Relaxed structures: W2Mo2S2Te5Se

In W2Mo2S2Te5Se, a fraction x of the Mo atoms was replaced by V. Every composition used one cell of 12 atoms with 2 of these sites, and the atoms and the lattice relaxed.

W2Mo2S2Te5Se (Cm), relaxed in r2SCAN+D3(BJ) (VASP):
{"group": "Cm", "cell": {"a": 11.775, "b": 6.812, "c": 8.163, "beta": 120.59}, "sites": [["Mo", "4b", 0.4179, 0.2529, 0.9942], ["S", "4b", 0.0085, 0.2515, 0.7869], ["Se", "2a", 0.4095, 0.5, 0.2192], ["Te", "2a", 0.2378, 0.5, 0.7277], ["Te", "2a", 0.2384, 0, 0.7323], ["Te", "2a", 0.42, 0, 0.2508], ["Te", "4b", 0.1778, 0.2504, 0.264], ["W", "2a", 0.1585, 0, 0.9912], ["W", "2a", 0.1622, 0.5, 0.9926]]}

W2VMoS2Te5Se (P1), relaxed in rev-vdW-DF2 (VASP):
12
Lattice="3.4082 -5.9364 -0.0136 -6.8427 0.0016 0.0162 0.2308 3.8317 -6.8316" pbc="T T T"
Se 0.219 1.82 -5.324
Te -1.486 -1.09 -5.113
Te 1.928 -1.112 -4.977
Te -3.164 1.843 -4.952
Te -0.005 -2.006 -1.89
Te -5.122 1.01 -1.832
S 1.655 -4.935 -1.478
S -3.413 -1.966 -1.503
W -3.518 -3.907 -0.072
W -1.745 -0.962 -0.058
V 0.063 -3.969 -0.048
Mo -5.087 -1.05 -0.032

W2V2S2Te5Se (Cm), relaxed in rev-vdW-DF2 (VASP):
{"group": "Cm", "cell": {"a": 11.878, "b": 6.839, "c": 8.017, "beta": 122.19}, "sites": [["S", "4b", 0.0016, 0.2537, 0.7797], ["Se", "2a", 0.4148, 0.5, 0.2204], ["Te", "2a", 0.2359, 0.5, 0.7241], ["Te", "2a", 0.2396, 0, 0.7372], ["Te", "2a", 0.4208, 0, 0.2432], ["Te", "4b", 0.1823, 0.2502, 0.2764], ["V", "4b", 0.4235, 0.2609, 0.9935], ["W", "2a", 0.1485, 0, 0.9876], ["W", "2a", 0.1604, 0.5, 0.9923]]}
